Cubic Ca2AuCu from first principles

The starting structure is a calculated one from the Alexandria database (agm002140838).

Method
Structure relaxed by r2SCAN in our DFT code. Relaxed separately: the hybrid HSE06 (our DFT code).

Computing times, on virtual CPUs of a shared AMD EPYC server
Method | k-points | One run
r2SCAN (our DFT code) | 9×9×9 | 25 s on 1 CPU
SCAN (GPAW) | 9×9×9 | not given
HSE06 (our DFT code) | 7×7×7 | 24 s on 4 CPUs
One run is the wall time to compute the 4-atom cell from scratch, at fixed geometry with those k-points, plus any analysis of its bands, orbitals and charges, which differs between methods.

The plasma energy is the unscreened one, from the bands' slopes on the Fermi surface, which was sampled on a fine grid of its own, and not on the k-mesh. It is not the plasmon's energy, which is shifted by transitions between bands. Among metals that have been measured, Drude fits to optical data mostly come within 10% of such values for simple and noble metals. They are up to about 40% lower for transition metals and their compounds, and lower still for strongly correlated ones. Spin-orbit coupling can matter with Au: in tests on metals with 5d elements, it lowered the plasma energy by 5% typically and 17% at most. The resistivity is only the part that phonons cause in a perfect, ordered crystal, by the Boltzmann equation with harmonic phonons and no thermal expansion. ABINIT's is scaled to our DFT code's PBEsol plasma energy. In tests, half of 74 compounds measured 1.1 to 2 times r2SCAN's value, or 1.2 to 2.1 times PBEsol's, in part from their defects. A quarter measured more, carbides often several times as much, and a few about a third less than was computed. Spin-orbit coupling is left out, and can matter with Au: in tests with Ta, W, Re, Ir and Pt, leaving it out put the resistivity 4 to 36% low. HSE06 tends to make a metal's bands too wide and its moments too large, so a GGA is often nearer to measurement.

Structure
The crystal is cubic (Fm-3m). Its primitive cell in extended XYZ format, in Å:
4
Lattice="0 3.5705 3.5705 3.5705 0 3.5705 3.5705 3.5705 0" pbc="T T T"
Ca 1.785 1.785 1.785
Ca 5.356 5.356 5.356
Cu 0 0 0
Au 3.571 3.571 3.571

Properties
Method | Formation energy (eV/atom) | Volume per atom (Å³) | Resistivity from phonons at 300 K (mean over directions), in μΩ cm | Drude plasma energy (mean over directions), in eV
r2SCAN | −0.408 | 22.76 | 12.9 | 6.34
HSE06 | −0.379 | 23.90 | n/a | n/a

It has no band gap in r2SCAN. It has none in HSE06 either.

Stability
At 0 K, r2SCAN finds no imaginary vibration in a supercell of 32 atoms.